Relaxed structures: HfZr3C4

One point defect at a time was put into HfZr3C4: C vacancy (next to 2 Hf and 4 Zr); Zr vacancy; Zr-on-Hf antisite. The perfect cell has 32 atoms. Its lattice was held, and the atoms relaxed.

A neutral C vacancy (next to 2 Hf and 4 Zr) in HfZr3C4 (Pm-3m), 32-atom cell, relaxed in r2SCAN:
{"group": "I4/mmm", "cell": {"a": 9.387, "c": 9.387}, "sites": [["C", "2b", 0, 0, 0.5], ["C", "4c", 0, 0.5, 0], ["C", "8h", 0.2487, 0.2487, 0], ["C", "16n", 0, 0.2488, 0.2491], ["Hf", "4d", 0, 0.5, 0.25], ["Hf", "4e", 0, 0, 0.2606], ["Zr", "8f", 0.25, 0.25, 0.25], ["Zr", "8i", 0, 0.2582, 0], ["Zr", "8j", 0, 0.2504, 0.5]]}

A neutral C vacancy (next to 2 Hf and 4 Zr) in HfZr3C4 (Pm-3m), 32-atom cell, relaxed in PBEsol:
{"group": "I4/mmm", "cell": {"a": 9.307, "c": 9.307}, "sites": [["C", "2b", 0, 0, 0.5], ["C", "4c", 0, 0.5, 0], ["C", "8h", 0.2489, 0.2489, 0], ["C", "16n", 0, 0.2489, 0.2491], ["Hf", "4d", 0, 0.5, 0.25], ["Hf", "4e", 0, 0, 0.2597], ["Zr", "8f", 0.25, 0.25, 0.25], ["Zr", "8i", 0, 0.2577, 0], ["Zr", "8j", 0, 0.2503, 0.5]]}

A neutral Zr vacancy in HfZr3C4 (Pm-3m), 32-atom cell, relaxed in r2SCAN:
{"group": "I4/mmm", "cell": {"a": 9.387, "c": 9.387}, "sites": [["C", "4d", 0, 0.5, 0.25], ["C", "4e", 0, 0, 0.262], ["C", "8f", 0.25, 0.25, 0.25], ["C", "8i", 0, 0.261, 0], ["C", "8j", 0, 0.2502, 0.5], ["Hf", "8h", 0.2481, 0.2481, 0], ["Zr", "2b", 0, 0, 0.5], ["Zr", "4c", 0, 0.5, 0], ["Zr", "16n", 0, 0.248, 0.2479]]}

A neutral Zr vacancy in HfZr3C4 (Pm-3m), 32-atom cell, relaxed in PBEsol:
{"group": "I4/mmm", "cell": {"a": 9.307, "c": 9.307}, "sites": [["C", "4d", 0, 0.5, 0.25], ["C", "4e", 0, 0, 0.2606], ["C", "8f", 0.25, 0.25, 0.25], ["C", "8i", 0, 0.2597, 0], ["C", "8j", 0, 0.2501, 0.5], ["Hf", "8h", 0.2483, 0.2483, 0], ["Zr", "2b", 0, 0, 0.5], ["Zr", "4c", 0, 0.5, 0], ["Zr", "16n", 0, 0.2483, 0.2483]]}

A neutral Zr-on-Hf antisite in HfZr3C4 (Pm-3m), 32-atom cell, relaxed in r2SCAN:
{"group": "Im-3m", "cell": {"a": 9.387}, "sites": [["C", "8c", 0.25, 0.25, 0.25], ["C", "12d", 0, 0.25, 0.5], ["C", "12e", 0, 0, 0.2515], ["Hf", "6b", 0, 0, 0.5], ["Zr", "2a", 0, 0, 0], ["Zr", "24h", 0, 0.2502, 0.2502]]}

A neutral Zr-on-Hf antisite in HfZr3C4 (Pm-3m), 32-atom cell, relaxed in PBEsol:
{"group": "Im-3m", "cell": {"a": 9.307}, "sites": [["C", "8c", 0.25, 0.25, 0.25], ["C", "12d", 0, 0.25, 0.5], ["C", "12e", 0, 0, 0.2513], ["Hf", "6b", 0, 0, 0.5], ["Zr", "2a", 0, 0, 0], ["Zr", "24h", 0, 0.2502, 0.2502]]}
